Relaxed structures: Gd2O3

The outermost plane of Gd on both faces of a (11-20) film of Gd2O3 was replaced by Sc, Ga or La. The film has 20 atoms in its cell. They relaxed, at the in-plane lattice that an earlier step gave it.

A (11-20) film of Gd2O3, about 7 Å thick, spin-polarized, relaxed in PBEsol:
20
Lattice="5.8346 0 0 0 6.4125 0 0 0 18.553" pbc="T T F"
O 2.129 1.051 6.403
O 3.705 5.362 6.403
Gd 4.34 1.102 6.614
Gd 1.495 5.31 6.614
O 0 3.206 6.834
O 0 0 8.081
Gd 1.446 2.101 8.203
Gd 4.389 4.311 8.203
O 3.766 2.12 8.374
O 2.069 4.293 8.374
O 2.069 1.087 10.179
O 3.766 5.326 10.179
Gd 4.389 1.105 10.35
Gd 1.446 5.307 10.35
O 0 3.206 10.472
O 0 0 11.719
Gd 1.495 2.104 11.939
Gd 4.34 4.309 11.939
O 3.705 2.155 12.15
O 2.129 4.257 12.15

A (11-20) film of Gd2O3, about 7 Å thick, spin-polarized, relaxed in r2SCAN:
20
Lattice="5.8346 0 0 0 6.4125 0 0 0 18.553" pbc="T T F"
O 2.119 1.058 6.36
O 3.716 5.354 6.36
Gd 4.342 1.116 6.571
Gd 1.492 5.297 6.571
O 0 3.206 6.798
O 0 0 8.075
Gd 1.444 2.092 8.192
Gd 4.391 4.32 8.192
O 3.77 2.112 8.358
O 2.064 4.3 8.358
O 2.064 1.094 10.195
O 3.77 5.318 10.195
Gd 4.391 1.114 10.361
Gd 1.444 5.299 10.361
O 0 3.206 10.478
O 0 0 11.755
Gd 1.492 2.09 11.982
Gd 4.342 4.322 11.982
O 3.716 2.148 12.193
O 2.119 4.264 12.193

A (11-20) film of Gd2O3, about 7 Å thick, with Sc for the outermost Gd, spin-polarized, relaxed in PBEsol:
20
Lattice="5.8346 0 0 0 6.4125 0 0 0 18.7463" pbc="T T F"
O 2.219 0.999 6.596
O 3.616 5.413 6.596
Sc 4.229 0.949 6.927
O 0 3.206 6.946
Sc 1.606 5.463 6.927
O 0 0 7.995
Gd 1.426 2.138 8.238
Gd 4.408 4.274 8.238
O 3.815 2.061 8.476
O 2.02 4.352 8.476
O 2.02 1.145 10.271
O 3.815 5.267 10.271
Gd 4.408 1.068 10.508
Gd 1.426 5.345 10.508
O 0 3.206 10.751
O 0 0 11.8
Sc 1.606 2.257 11.819
Sc 4.229 4.156 11.819
O 3.616 2.207 12.15
O 2.219 4.206 12.15

A (11-20) film of Gd2O3, about 7 Å thick, with Sc for the outermost Gd, spin-polarized, relaxed in r2SCAN:
20
Lattice="5.8346 0 0 0 6.4125 0 0 0 18.7463" pbc="T T F"
O 2.217 1.005 6.56
O 3.617 5.408 6.56
Sc 4.231 0.957 6.889
O 0 3.206 6.908
Sc 1.604 5.455 6.889
O 0 0 7.975
Gd 1.424 2.132 8.223
Gd 4.411 4.28 8.223
O 3.823 2.052 8.462
O 2.011 4.361 8.462
O 2.011 1.154 10.284
O 3.823 5.258 10.284
Gd 4.411 1.074 10.523
Gd 1.424 5.338 10.523
O 0 3.206 10.772
O 0 0 11.838
Sc 1.604 2.249 11.857
Sc 4.231 4.164 11.857
O 3.617 2.202 12.187
O 2.217 4.211 12.187

A (11-20) film of Gd2O3, about 7 Å thick, with Ga for the outermost Gd, spin-polarized, relaxed in PBEsol:
20
Lattice="5.8346 0 0 0 6.4125 0 0 0 18.7463" pbc="T T F"
O 0 3.206 6.589
O 2.429 1.118 6.703
O 3.405 5.295 6.703
Ga 4.162 0.769 7.116
Ga 1.673 5.644 7.116
O 0 0 7.302
Gd 1.146 2.199 8.008
Gd 4.688 4.214 8.008
O 4.442 1.94 8.601
O 1.393 4.473 8.601
O 1.393 1.267 10.146
O 4.442 5.146 10.146
Gd 4.688 1.007 10.739
Gd 1.146 5.405 10.739
O 0 3.206 11.445
Ga 1.673 2.438 11.631
Ga 4.162 3.975 11.631
O 3.405 2.088 12.044
O 2.429 4.324 12.044
O 0 0 12.158

A (11-20) film of Gd2O3, about 7 Å thick, with Ga for the outermost Gd, spin-polarized, relaxed in r2SCAN:
20
Lattice="5.8346 0 0 0 6.4125 0 0 0 18.7463" pbc="T T F"
O 0 3.206 6.582
O 2.441 1.118 6.684
O 3.394 5.295 6.684
Ga 4.168 0.763 7.09
Ga 1.667 5.65 7.09
O 0 0 7.269
Gd 1.172 2.21 7.999
Gd 4.662 4.202 7.999
O 4.417 1.919 8.588
O 1.418 4.494 8.588
O 1.418 1.288 10.159
O 4.417 5.125 10.159
Gd 4.662 0.996 10.748
Gd 1.172 5.416 10.748
O 0 3.206 11.477
Ga 1.667 2.444 11.657
Ga 4.168 3.969 11.657
O 3.394 2.089 12.063
O 2.441 4.324 12.063
O 0 0 12.164

A (11-20) film of Gd2O3, about 7 Å thick, with La for the outermost Gd, spin-polarized, relaxed in PBEsol:
20
Lattice="5.8346 0 0 0 6.4125 0 0 0 18.7463" pbc="T T F"
O 2.061 1.078 6.455
O 3.773 5.334 6.455
La 4.374 1.157 6.58
La 1.46 5.255 6.58
O 0 3.206 6.96
O 0 0 8.327
Gd 1.441 2.1 8.358
O 3.735 2.129 8.446
O 2.099 4.284 8.446
Gd 4.393 4.312 8.358
O 2.099 1.078 10.3
O 3.735 5.335 10.3
Gd 4.393 1.106 10.388
O 0 3.206 10.419
Gd 1.441 5.306 10.388
O 0 0 11.786
La 1.46 2.049 12.166
La 4.374 4.363 12.166
O 3.773 2.128 12.291
O 2.061 4.284 12.291

A (11-20) film of Gd2O3, about 7 Å thick, with La for the outermost Gd, spin-polarized, relaxed in r2SCAN:
20
Lattice="5.8346 0 0 0 6.4125 0 0 0 18.7463" pbc="T T F"
O 2.035 1.08 6.406
O 3.799 5.333 6.406
La 4.37 1.175 6.529
La 1.464 5.237 6.529
O 0 3.206 6.933
O 0 0 8.356
Gd 1.434 2.092 8.356
O 3.732 2.117 8.422
O 2.103 4.296 8.422
Gd 4.401 4.32 8.356
O 2.103 1.09 10.324
O 3.732 5.323 10.324
Gd 4.401 1.114 10.39
O 0 3.206 10.391
Gd 1.434 5.298 10.39
O 0 0 11.813
La 1.464 2.031 12.218
La 4.37 4.381 12.218
O 3.799 2.127 12.34
O 2.035 4.286 12.34
